Relaxed structures: ZnTlGaO4

In ZnTlGaO4, one O atom in 16 (next to 1 Ga) was replaced by N, F or Cl. All runs used one cell of 28 atoms, in which the atoms and the lattice relaxed.

N substituting for O (next to 1 Ga) in ZnTlGaO4 (R3m), 1 in 16, spin-polarized, relaxed in PBE (VASP):
{"group": "R3m", "cell": {"a": 6.876, "c": 26.331}, "sites": [["Ga", "3a", 0, 0, 0.212], ["Ga", "9b", 0.1671, 0.3342, 0.5448], ["N", "3a", 0, 0, 0.2874], ["O", "3a", 0, 0, 0.1374], ["O", "3a", 0, 0, 0.7058], ["O", "3a", 0, 0, 0.8763], ["O", "9b", 0.0036, 0.5018, 0.7091], ["O", "9b", 0.1674, 0.3347, 0.6192], ["O", "9b", 0.1678, 0.3357, 0.4693], ["O", "9b", 0.1684, 0.3368, 0.2088], ["Tl", "3a", 0, 0, 0.9984], ["Tl", "9b", 0.0031, 0.5015, 0.997], ["Zn", "3a", 0, 0, 0.7832], ["Zn", "9b", 0.0004, 0.5002, 0.7848]]}

F substituting for O (next to 1 Ga) in ZnTlGaO4 (R3m), 1 in 16, relaxed in PBE (VASP):
{"group": "R3m", "cell": {"a": 6.895, "c": 26.595}, "sites": [["F", "3a", 0, 0, 0.2818], ["Ga", "3a", 0, 0, 0.205], ["Ga", "9b", 0.0014, 0.5007, 0.2121], ["O", "3a", 0, 0, 0.1322], ["O", "3a", 0, 0, 0.7127], ["O", "3a", 0, 0, 0.8764], ["O", "9b", 0.0037, 0.5018, 0.1374], ["O", "9b", 0.0059, 0.503, 0.286], ["O", "9b", 0.007, 0.5035, 0.8764], ["O", "9b", 0.1684, 0.3369, 0.0402], ["Tl", "3a", 0, 0, 0.9958], ["Tl", "9b", 0.1718, 0.3435, 0.3345], ["Zn", "3a", 0, 0, 0.7878], ["Zn", "9b", 0.1688, 0.3376, 0.1163]]}

Cl substituting for O (next to 1 Ga) in ZnTlGaO4 (R3m), 1 in 16, relaxed in PBE (VASP):
{"group": "R3m", "cell": {"a": 6.912, "c": 27.258}, "sites": [["Cl", "3a", 0, 0, 0.2817], ["Ga", "3a", 0, 0, 0.1965], ["Ga", "9b", 0.004, 0.502, 0.2124], ["O", "3a", 0, 0, 0.1281], ["O", "3a", 0, 0, 0.7172], ["O", "3a", 0, 0, 0.877], ["O", "9b", 0.0009, 0.5004, 0.708], ["O", "9b", 0.0022, 0.5011, 0.1378], ["O", "9b", 0.0046, 0.5023, 0.8728], ["O", "9b", 0.0111, 0.5055, 0.2859], ["Tl", "3a", 0, 0, 0.9929], ["Tl", "9b", 0.1763, 0.3527, 0.3393], ["Zn", "3a", 0, 0, 0.7912], ["Zn", "9b", 0.1718, 0.3436, 0.1156]]}
